Tetragonal Gd2Cu2Pb from first principles

The starting structure is that of Lu2Cu2In (P4/mbm), with Lu replaced by Gd, and In replaced by Pb.

Method
VASP relaxed the atoms and the lattice in PBE+U, with PBE PAW potentials (Cu, Gd, Pb_d), a 520 eV cutoff, Gaussian smearing of 0.1 eV, U = 6 eV on Gd f and 4×4×3 k-points along the computed cell's own vectors. The spins are collinear and spin–orbit coupling is left out, so no moment has an orbital part. An atom's moment is the part within a sphere round it, so the atoms' moments needn't add up to the cell's. In a test, a search of spin orders like the one below ended with antiparallel spins for three in four known antiferromagnets, and with parallel ones for seven in eight ferromagnets.

Computing times, on virtual CPUs of a shared Intel Xeon server
Method | k-points | Work | Runs | Total CPU time
PBE+U (VASP) | 4×4×3 | 1 cell of 20 atoms, relaxed | 14 | 59 h
A total includes any relaxation, mostly from another method's geometry, and further runs for band edges, spin states, other properties or references, whose cells and meshes can differ.

The PBE+U formation energy is against the pure elements, each relaxed by the same method, and has no fitted corrections. In a test on known compounds, such values lay typically 0.05 eV per atom from measured enthalpies, and over 0.18 in one case of ten. It doesn't show whether the crystal is stable against other compounds.

Structure
The crystal is tetragonal (P4/mbm). Its 20-atom cell in POSCAR format:
Gd2Cu2Pb
1.0
7.5574 0 0
0 7.5574 0
0 0 7.9612
Cu Gd Pb
8 8 4
Direct
0.1166 0.6166 0
0.8834 0.3834 0
0.6166 0.8834 0
0.3834 0.1166 0
0.1166 0.6166 0.5
0.8834 0.3834 0.5
0.6166 0.8834 0.5
0.3834 0.1166 0.5
0.6731 0.1731 0.25
0.3269 0.8269 0.25
0.1731 0.3269 0.25
0.8269 0.6731 0.25
0.6731 0.1731 0.75
0.3269 0.8269 0.75
0.1731 0.3269 0.75
0.8269 0.6731 0.75
0.5 0.5 0
0 0 0
0.5 0.5 0.5
0 0 0.5

Spin moments in μB, in the same order of atoms:
PBE+U: 0.00 0.00 0.00 0.00 0.00 0.00 0.00 0.00 6.98 6.98 6.98 6.98 −6.98 −6.98 −6.98 −6.98 0.00 0.00 0.00 0.00

Results
Property | Method and value
Net spin moment of the 20-atom cell | PBE+U gives 0.00 μB
Formation energy | PBE+U gives −0.333 eV/atom
Volume | PBE+U gives 22.73 Å³ per atom

In PBE+U the state given has antiparallel spins that cancel, and no gap or one of under 0.1 eV. Its spins started with sizes of 7 μB on Gd. The cell was doubled to hold this order. The crystal was first relaxed from a start with parallel spins, and two other patterns of signs were then tried at that geometry. The lower lay 9 meV per atom of Gd below the first state, so it was relaxed in its turn and is the one given. The first had parallel spins, with a net moment of 58.94 μB for this cell. So small a difference leaves the true order open. The relaxation kept the symmetry of the atoms and their starting spins. Any distortions of under 0.02 Å were then averaged out.